Computed properties of Sn2BiSbSe5 (Cmc21)

The starting structure is a calculated one from the Alexandria database (agm005155116).

We optimised the atoms and lattice with plane-wave r2SCAN in VASP, keeping the symmetry. We then ran the hybrid HSE06 (VASP) on the result. For comparison we relaxed it with PBEsol (VASP).

Computing times, on virtual CPUs of a shared Intel Xeon server
Method | k-points | One run
r2SCAN (VASP) | 5×5×2 | not given
r2SCAN (GPAW) | 5×5×2 | 64 min on 8 CPUs
PBEsol (VASP) | 5×5×2 | not given
SCAN (VASP) | 5×5×2 | not given
MGGAC (VASP) | 5×5×2 | not given
r2SCAN0 (VASP) | 3×3×1 | not given
HSE06 (VASP) | 3×3×1 | not given
One run is the wall time to compute the 18-atom cell from scratch, at fixed geometry with those k-points, plus any analysis of its bands, orbitals and charges, which differs between methods.

A machine-learned potential finds that this structure, once disturbed, distorts and gains at least 39 meV per atom. Spin-orbit coupling is left out of the properties listed below, though the crystal holds Bi and Sb.

The crystal is orthorhombic (Cmc21). Its primitive cell in POSCAR format:
Sn2BiSbSe5
1.0
-4.1115 0 0
-2.0558 9.0365 0
0 0 -14.7434
Se Sn Sb Bi
10 4 2 2
Direct
0.9819 0.0361 0.3202
0.0181 0.9639 0.8202
0.8791 0.2419 0.575
0.1209 0.7581 0.075
0.8116 0.3767 0.9457
0.1884 0.6233 0.4457
0.7718 0.4564 0.2129
0.2282 0.5436 0.7129
0.5683 0.8635 0.6345
0.4317 0.1365 0.1345
0.6223 0.7553 0.8246
0.3777 0.2447 0.3246
0.6146 0.7709 0.2038
0.3854 0.2291 0.7038
0.7191 0.5618 0.5789
0.2809 0.4382 0.0789
0.956 0.0881 0.0026
0.044 0.9119 0.5026

Method | Band gap (eV) | Formation energy (eV/atom) | Volume per atom (Å³)
r2SCAN | 0.18 | −0.293 | 30.43
HSE06 | 0.42 | n/a | n/a
PBEsol | 0.00 | −0.282 | 28.19

r2SCAN0 typically makes a semiconductor's gap 0.7 eV too wide. The hybrid r2SCAN0 in the program VASP disagrees on the band gap, giving 1.09 eV.

At 0 K, the machine-learned potential PET-OMat-S finds a vibration that is very soft or unstable.